Relaxed structures: Pd2Si

One point defect at a time was put into strained Pd2Si: Pd vacancy; Si-on-Pd antisite; Si interstitial. The perfect cell has 24 atoms. Its lattice was held, and the atoms relaxed.

Pd2Si (I4/mmm), under +1.5% of biaxial strain in the (001) plane, relaxed in PBEsol (Quantum ESPRESSO):
{"group": "I4/mmm", "cell": {"a": 4.062, "c": 5.534}, "sites": [["Pd", "4d", 0, 0.5, 0.25], ["Si", "2a", 0, 0, 0]]}

A neutral Pd vacancy in Pd2Si (I4/mmm), under +1.5% of biaxial strain in the (001) plane, 24-atom cell, relaxed in PBEsol (Quantum ESPRESSO):
{"group": "I-4m2", "cell": {"a": 8.124, "c": 11.067}, "sites": [["Pd", "2b", 0, 0, 0.5], ["Pd", "2c", 0, 0.5, 0.25], ["Pd", "2d", 0, 0.5, 0.75], ["Pd", "4e", 0, 0, 0.2453], ["Pd", "4f", 0, 0.5, 0.0004], ["Pd", "8g", 0.2499, 0.2499, 0], ["Pd", "8h", 0.2495, 0.2505, 0.75], ["Si", "8i", 0, 0.2473, 0.8781], ["Si", "8i", 0, 0.2483, 0.3745]]}

A neutral Si-on-Pd antisite in Pd2Si (I4/mmm), under +1.5% of biaxial strain in the (001) plane, 24-atom cell, relaxed in PBEsol (Quantum ESPRESSO):
{"group": "I-4m2", "cell": {"a": 8.124, "c": 11.067}, "sites": [["Pd", "2b", 0, 0, 0.5], ["Pd", "2c", 0, 0.5, 0.25], ["Pd", "2d", 0, 0.5, 0.75], ["Pd", "4e", 0, 0, 0.2453], ["Pd", "4f", 0, 0.5, 0.0017], ["Pd", "8g", 0.2499, 0.2499, 0.5], ["Pd", "8h", 0.2493, 0.2507, 0.25], ["Si", "2a", 0, 0, 0], ["Si", "8i", 0, 0.2481, 0.3751], ["Si", "8i", 0, 0.2532, 0.8755]]}

A neutral Si interstitial in Pd2Si (I4/mmm), under +1.5% of biaxial strain in the (001) plane, 24-atom cell, relaxed in PBEsol (Quantum ESPRESSO):
{"group": "I4/mmm", "cell": {"a": 8.124, "c": 11.067}, "sites": [["Pd", "16n", 0, 0.2501, 0.3744], ["Pd", "16n", 0, 0.2531, 0.125], ["Si", "2a", 0, 0, 0], ["Si", "4d", 0, 0.5, 0.25], ["Si", "4e", 0, 0, 0.2541], ["Si", "8h", 0.2448, 0.2448, 0.5]]}
